Relaxed structures: GeSi3C6

The amount of Ga in GeSi3C6 was varied, by putting it in place of one Si atom (site 3 of 3) in cells of 40 and 20 atoms. In each cell the atoms and the lattice relaxed.

GeSi3C6 (Cm), relaxed in PBE (VASP) (doubtful):
{"group": "Cm", "cell": {"a": 16.585, "b": 2.708, "c": 4.52, "beta": 102.65}, "sites": [["C", "2a", 0.0721, 0, 0.7713], ["C", "2a", 0.0813, 0.5, 0.5923], ["C", "2a", 0.3151, 0, 0.0591], ["C", "2a", 0.3318, 0.5, 0.8947], ["C", "2a", 0.405, 0.5, 0.7362], ["C", "2a", 0.4974, 0.5, 0.9272], ["Ge", "2a", 0.206, 0.5, 0.5528], ["Si", "2a", 0.0048, 0.5, 0.2198], ["Si", "2a", 0.1936, 0, 0.0589], ["Si", "2a", 0.3929, 0, 0.4377]]}

GeSi3C6 (Cm), relaxed in r2SCAN (GPAW):
{"group": "Cm", "cell": {"a": 16.414, "b": 2.781, "c": 4.43, "beta": 103.71}, "sites": [["C", "2a", 0.0754, 0, 0.7867], ["C", "2a", 0.0834, 0.5, 0.598], ["C", "2a", 0.3135, 0, 0.0541], ["C", "2a", 0.3273, 0.5, 0.8741], ["C", "2a", 0.4022, 0.5, 0.7194], ["C", "2a", 0.4993, 0.5, 0.9394], ["Ge", "2a", 0.2055, 0.5, 0.5464], ["Si", "2a", 0.0051, 0.5, 0.216], ["Si", "2a", 0.1945, 0, 0.0771], ["Si", "2a", 0.3936, 0, 0.4387]]}

Ga substituting for Si (site 3 of 3) in GeSi3C6 (Cm), 8.33% Ga, relaxed in PBE (VASP):
40
Lattice="-1.1262 5.4546 4.3789 1.1278 5.4542 -4.3779 -7.1515 -1.365 -4.5627" pbc="T T T"
C -6.052 4.09 -8.612
C -4.734 4.091 -7.728
Si -4.897 2.732 -6.433
Si -4.886 5.453 -6.427
Ga -1.953 5.45 -4.796
C -4.032 2.732 -4.746
C -4.047 5.453 -4.725
C -7.192 4.088 -4.257
C -7.186 1.356 -4.247
C -7.185 6.821 -4.246
C -4.471 1.369 -4.008
C -4.473 4.09 -4.003
C -4.468 6.817 -4.002
C -5.871 1.36 -3.351
C -0.312 5.454 -3.404
C -5.876 4.087 -3.349
C -5.869 6.823 -3.346
C -0.692 4.085 -2.637
C -0.691 6.823 -2.637
Ge -2.784 1.39 -2.521
Ge -2.803 4.072 -2.482
Ge -2.802 6.835 -2.48
Ge -2.785 9.516 -2.524
Si -6.025 2.722 -2.057
Si -6.018 5.453 -2.056
Si 0.161 1.359 -0.958
Si 0.155 4.083 -0.961
Si 0.159 6.824 -0.962
Si 0.158 9.55 -0.957
C -5.154 2.721 -0.37
Si -3.137 2.763 -0.357
C -5.149 5.455 -0.36
Si -3.135 5.456 -0.352
Si -3.14 8.149 -0.355
C -5.592 4.084 0.372
C -1.453 2.728 0.957
C -1.458 5.455 0.953
C -1.451 8.179 0.958
C -1.803 4.087 1.736
C -1.801 6.821 1.738

Ga substituting for Si (site 3 of 3) in GeSi3C6 (Cm), 16.7% Ga, relaxed in PBE (VASP) (doubtful):
20
Lattice="-1.1725 2.8039 4.359 1.173 2.8046 -4.3591 -8.1545 1.4015 -0.0667" pbc="T T T"
C -7.009 4.206 -4.127
C -0.265 2.802 -3.416
C -5.695 4.21 -3.169
Ge -2.735 4.208 -2.406
Si -5.898 2.801 -1.957
Si 0.158 1.389 -0.939
Si 0.147 4.219 -0.946
Si -3.056 2.811 -0.437
Ga -3.032 5.601 -0.387
C -5.037 2.802 -0.249
C -5.086 5.611 -0.249
C -0.075 2.804 0.255
C -5.465 1.393 0.527
C -5.49 4.216 0.513
C -1.499 2.806 0.9
C -6.905 4.202 1.166
C -1.852 1.405 1.706
C -1.837 4.202 1.713
Ge -3.907 4.203 1.956
Si -7.087 2.808 2.405

Ga substituting for Si (site 3 of 3) in GeSi3C6 (Cm), 16.7% Ga, relaxed in r2SCAN (GPAW):
20
Lattice="-1.1845 2.8304 4.3353 1.1848 2.8308 -4.3353 -8.0794 1.415 -0.0238" pbc="T T T"
C -6.93 4.245 -4.082
C -0.261 2.829 -3.414
C -5.611 4.25 -3.088
Ge -2.698 4.247 -2.35
Si -5.835 2.828 -1.912
Si 0.16 1.402 -0.93
Si 0.148 4.26 -0.939
Si -3.019 2.835 -0.464
Ga -2.999 5.656 -0.405
C -4.958 2.827 -0.209
C -5.024 5.664 -0.207
C -0.089 2.831 0.227
C -5.39 1.4 0.586
C -5.414 4.261 0.575
C -1.519 2.833 0.868
C -6.836 4.242 1.224
C -1.875 1.417 1.692
C -1.861 4.244 1.698
Ge -3.885 4.243 1.988
Si -7.037 2.833 2.427
